Computed properties of GaBAsSb (Immm)

GaBAsSb was derived from GaAlAsSb (C2/m; itself made from GaSb by substitution) by replacing Al by B.

How was it computed?
We optimised the atoms and lattice with plane-wave PBEsol in VASP, keeping the symmetry. For comparison we relaxed it with the machine-learned potential PET-OMAD-S.

Computing times, on virtual CPUs of a shared server
Method | k-points | One run
PBEsol (VASP) | 10×10×8 | 2.1 min on 1 CPU
r2SCAN (VASP) | 10×10×8 | 3.7 min on 4 CPUs
PET-OMAD-S | n/a | under 1 s on 1 CPU
One run is the wall time to compute the 4-atom cell from scratch, at fixed geometry with those k-points, plus any analysis of its bands, orbitals and charges, which differs between methods.

The cell's proportions changed by 77% as it relaxed. A machine-learned potential finds that this structure, once disturbed, distorts and gains at least 492 meV per atom. The density of states is a broadened average over interpolated bands, and can be 20% or more from the value at the Fermi level itself. The Fermi velocity is from interpolated bands, which at times puts it 10 to 20% too low.

What does the calculation predict?
Property | Method and value
Formation energy (eV/atom) | PBEsol gives 0.732, PET-OMAD-S gives 0.729
Volume per atom (Å³) | PBEsol gives 18.14, PET-OMAD-S gives 18.05
Bulk modulus (GPa) | PET-OMAD-S gives 82
Density of states at E_F (states/eV per atom) | PBEsol gives 0.41
Mean Fermi velocity (10⁵ m/s) | PBEsol gives 9.4

It has no band gap in PBEsol. Local-orbital PW91 in the program SIESTA disagrees on the volume per atom, giving 19.63 Å³.

What is known of its stability?
At 0 K, PET-OMAD-S finds it unstable, with imaginary vibration at the zone centre (down to 290i cm⁻¹). In PBEsol it is unstable against its elements.

Where are the atoms?
The crystal is orthorhombic, Immm (No. 71), with a = 5.035 Å, b = 5.331 Å, c = 5.408 Å. Its sites are B 2c (0, 0, 1/2); Ga 2a (0, 0, 0); As 2b (1/2, 0, 0); Sb 2d (0, 1/2, 0).